Relaxed structures: LaRuGe

One point defect at a time was put into LaRuGe: Ru vacancy; H interstitial. The perfect cell has 24 atoms. Its lattice was held, and the atoms relaxed.

LaRuGe (P4/nmm), relaxed in r2SCAN+SOC:
{"group": "P4/nmm", "origin": 2, "cell": {"a": 4.338, "c": 7.074}, "sites": [["Ge", "2c", 0.25, 0.25, 0.8192], ["La", "2c", 0.25, 0.25, 0.3077], ["Ru", "2a", 0.25, 0.75, 0]]}

A neutral Ru vacancy in LaRuGe (P4/nmm), 24-atom cell, relaxed in r2SCAN:
{"group": "I-4m2", "cell": {"a": 8.677, "c": 14.153}, "sites": [["Ge", "8i", 0, 0.2482, 0.0841], ["Ge", "8i", 0, 0.2492, 0.5933], ["La", "8i", 0, 0.2429, 0.8513], ["La", "8i", 0, 0.2503, 0.3445], ["Ru", "2b", 0, 0, 0.5], ["Ru", "4f", 0, 0.5, 0.0008], ["Ru", "8g", 0.2462, 0.2462, 0.5]]}

A neutral Ru vacancy in LaRuGe (P4/nmm), 24-atom cell, relaxed in PBEsol:
{"group": "I-4m2", "cell": {"a": 8.578, "c": 13.962}, "sites": [["Ge", "8i", 0, 0.2422, 0.0836], ["Ge", "8i", 0, 0.2496, 0.5955], ["La", "8i", 0, 0.2446, 0.847], ["La", "8i", 0, 0.2517, 0.3431], ["Ru", "2b", 0, 0, 0.5], ["Ru", "4f", 0, 0.5, 0.0017], ["Ru", "8g", 0.2457, 0.2457, 0.5]]}

A neutral Ru vacancy in LaRuGe (P4/nmm), 24-atom cell, relaxed in r2SCAN+SOC:
{"group": "I-4m2", "cell": {"a": 8.677, "c": 14.148}, "sites": [["Ge", "8i", 0, 0.2485, 0.5842], ["Ge", "8i", 0, 0.249, 0.0935], ["La", "8i", 0, 0.2429, 0.3513], ["La", "8i", 0, 0.2504, 0.8443], ["Ru", "2a", 0, 0, 0], ["Ru", "4f", 0, 0.5, 0.5005], ["Ru", "8g", 0.2463, 0.2463, 0]]}

A neutral H interstitial in LaRuGe (P4/nmm), 24-atom cell, relaxed in r2SCAN:
{"group": "I-4m2", "cell": {"a": 8.677, "c": 14.153}, "sites": [["Ge", "8i", 0, 0.2474, 0.9098], ["Ge", "8i", 0, 0.2484, 0.4117], ["H", "2c", 0, 0.5, 0.25], ["La", "8i", 0, 0.2497, 0.6537], ["La", "8i", 0, 0.2603, 0.1569], ["Ru", "2a", 0, 0, 0], ["Ru", "2b", 0, 0, 0.5], ["Ru", "4f", 0, 0.5, 0.5022], ["Ru", "8g", 0.249, 0.249, 0]]}

A neutral H interstitial in LaRuGe (P4/nmm), 24-atom cell, relaxed in PBEsol:
{"group": "I-4m2", "cell": {"a": 8.578, "c": 13.962}, "sites": [["Ge", "8i", 0, 0.2479, 0.9078], ["Ge", "8i", 0, 0.2492, 0.4094], ["H", "2c", 0, 0.5, 0.25], ["La", "8i", 0, 0.2498, 0.6557], ["La", "8i", 0, 0.2582, 0.1587], ["Ru", "2a", 0, 0, 0], ["Ru", "2b", 0, 0, 0.5], ["Ru", "4f", 0, 0.5, 0.5022], ["Ru", "8g", 0.2491, 0.2491, 0]]}

A neutral H interstitial in LaRuGe (P4/nmm), 24-atom cell, relaxed in r2SCAN+SOC:
{"group": "I-4m2", "cell": {"a": 8.677, "c": 14.148}, "sites": [["Ge", "8i", 0, 0.2474, 0.9096], ["Ge", "8i", 0, 0.2484, 0.4117], ["H", "2c", 0, 0.5, 0.25], ["La", "8i", 0, 0.2497, 0.6538], ["La", "8i", 0, 0.2602, 0.157], ["Ru", "2a", 0, 0, 0], ["Ru", "2b", 0, 0, 0.5], ["Ru", "4f", 0, 0.5, 0.5023], ["Ru", "8g", 0.249, 0.249, 0]]}
